Computed properties of Ti2Nb3AlC4 (P3m1)

This crystal was modelled from Ti2Nb3CrC4 (P3m1; itself made from Ti3C2 by substitution) by replacing Cr by Al.

We optimised the atoms and lattice with plane-wave PBEsol in VASP, keeping the symmetry. For comparison we relaxed it with the machine-learned potential PET-OMat-S.

Computing times, on virtual CPUs of a shared Intel Xeon server
Method | k-points | One run
PBEsol (VASP) | 13×13×2 | not given
r2SCAN (GPAW) | 13×13×2 | 3.2 min on 6 CPUs
TM (VASP) | 13×13×2 | not given
PET-OMat-S | n/a | under 1 s on 1 CPU
One run is the wall time to compute the 10-atom cell from scratch, at fixed geometry with those k-points, plus any analysis of its bands, orbitals and charges, which differs between methods.

A machine-learned potential finds that this structure, once disturbed, distorts and gains at least 114 meV per atom. The formation energy's elemental references include diamond-cubic C. The density of states is a broadened average over interpolated bands, and can be 20% or more from the value at the Fermi level itself.

Formation energy (eV/atom): PBEsol gives −0.325, PET-OMat-S gives −0.281
Volume per atom (Å³): PBEsol gives 12.28, PET-OMat-S gives 12.85
Density of states at E_F (states/eV per atom): PBEsol gives 0.59

It has no band gap in PBEsol, and the states at the Fermi level are mainly Nb d and Ti d.

At 0 K, PET-OMat-S finds it unstable, with imaginary vibration at the zone centre (down to 59i cm⁻¹).

data_Ti2Nb3AlC4
_symmetry_space_group_name_H-M 'P3m1'
_symmetry_Int_Tables_number 156
_cell_length_a 3.066
_cell_length_b 3.066
_cell_length_c 15.089
_cell_angle_alpha 90
_cell_angle_beta 90
_cell_angle_gamma 120
loop_
_atom_site_label
_atom_site_fract_x
_atom_site_fract_y
_atom_site_fract_z
C1 0.6667 0.3333 0.9179
C2 0.3333 0.6667 0.4142
C3 0.6667 0.3333 0.5784
C4 0.3333 0.6667 0.0858
Ti1 0.6667 0.3333 0.3462
Ti2 0 0 0.0012
Al1 0 0 0.4964
Nb1 0.3333 0.6667 0.8391
Nb2 0.6667 0.3333 0.1644
Nb3 0.3333 0.6667 0.6563